Relaxed structures: Ni4B3

Biaxial strain was applied to Ni4B3 in the (010) plane. Positive strain is tensile. The atoms and the rest of the lattice relaxed, so that the only stress is the imposed one.

Ni4B3 (Pnma), relaxed in PBEsol (VASP):
{"group": "Pnma", "cell": {"a": 11.81, "b": 2.979, "c": 6.492}, "sites": [["B", "4c", 0.0255, 0.75, 0.9361], ["B", "4c", 0.0397, 0.25, 0.4778], ["B", "4c", 0.2426, 0.75, 0.183], ["Ni", "4c", 0.0506, 0.75, 0.2504], ["Ni", "4c", 0.1233, 0.75, 0.6678], ["Ni", "4c", 0.1485, 0.25, 0.9912], ["Ni", "4c", 0.2007, 0.25, 0.3802]]}

Ni4B3 (Pnma), -1.6% biaxial strain in the (010) plane, relaxed in PBEsol (VASP):
{"group": "Pnma", "cell": {"a": 11.622, "b": 3.036, "c": 6.388}, "sites": [["B", "4c", 0.0254, 0.75, 0.9347], ["B", "4c", 0.0395, 0.25, 0.4771], ["B", "4c", 0.2424, 0.75, 0.1835], ["Ni", "4c", 0.0516, 0.75, 0.2497], ["Ni", "4c", 0.1234, 0.75, 0.6646], ["Ni", "4c", 0.1486, 0.25, 0.9875], ["Ni", "4c", 0.201, 0.25, 0.3786]]}

Ni4B3 (Pnma), -0.8% biaxial strain in the (010) plane, relaxed in PBEsol (VASP):
{"group": "Pnma", "cell": {"a": 11.716, "b": 3.008, "c": 6.44}, "sites": [["B", "4c", 0.0254, 0.75, 0.9355], ["B", "4c", 0.0396, 0.25, 0.4775], ["B", "4c", 0.2425, 0.75, 0.1834], ["Ni", "4c", 0.0511, 0.75, 0.2501], ["Ni", "4c", 0.1233, 0.75, 0.6663], ["Ni", "4c", 0.1486, 0.25, 0.9894], ["Ni", "4c", 0.2009, 0.25, 0.3795]]}

Ni4B3 (Pnma), +0.8% biaxial strain in the (010) plane, relaxed in PBEsol (VASP):
{"group": "Pnma", "cell": {"a": 11.905, "b": 2.952, "c": 6.544}, "sites": [["B", "4c", 0.0256, 0.75, 0.9366], ["B", "4c", 0.04, 0.25, 0.4781], ["B", "4c", 0.2427, 0.75, 0.1824], ["Ni", "4c", 0.0501, 0.75, 0.2508], ["Ni", "4c", 0.1234, 0.75, 0.669], ["Ni", "4c", 0.1484, 0.25, 0.9928], ["Ni", "4c", 0.2006, 0.25, 0.3805]]}

Ni4B3 (Pnma), +1.6% biaxial strain in the (010) plane, relaxed in PBEsol (VASP):
{"group": "Pnma", "cell": {"a": 12.0, "b": 2.925, "c": 6.596}, "sites": [["B", "4c", 0.0257, 0.75, 0.937], ["B", "4c", 0.0402, 0.25, 0.4784], ["B", "4c", 0.2427, 0.75, 0.1815], ["Ni", "4c", 0.0495, 0.75, 0.2511], ["Ni", "4c", 0.1236, 0.75, 0.67], ["Ni", "4c", 0.1483, 0.25, 0.9942], ["Ni", "4c", 0.2006, 0.25, 0.3807]]}

Ni4B3 (Pnma), +1.6% biaxial strain in the (010) plane, other dimensions held, relaxed in PBEsol (VASP):
{"group": "Pnma", "cell": {"a": 12.0, "b": 2.979, "c": 6.596}, "sites": [["B", "4c", 0.0254, 0.75, 0.9374], ["B", "4c", 0.0397, 0.25, 0.478], ["B", "4c", 0.2428, 0.75, 0.1833], ["Ni", "4c", 0.0498, 0.75, 0.2512], ["Ni", "4c", 0.1232, 0.75, 0.6695], ["Ni", "4c", 0.1481, 0.25, 0.9935], ["Ni", "4c", 0.2006, 0.25, 0.3809]]}
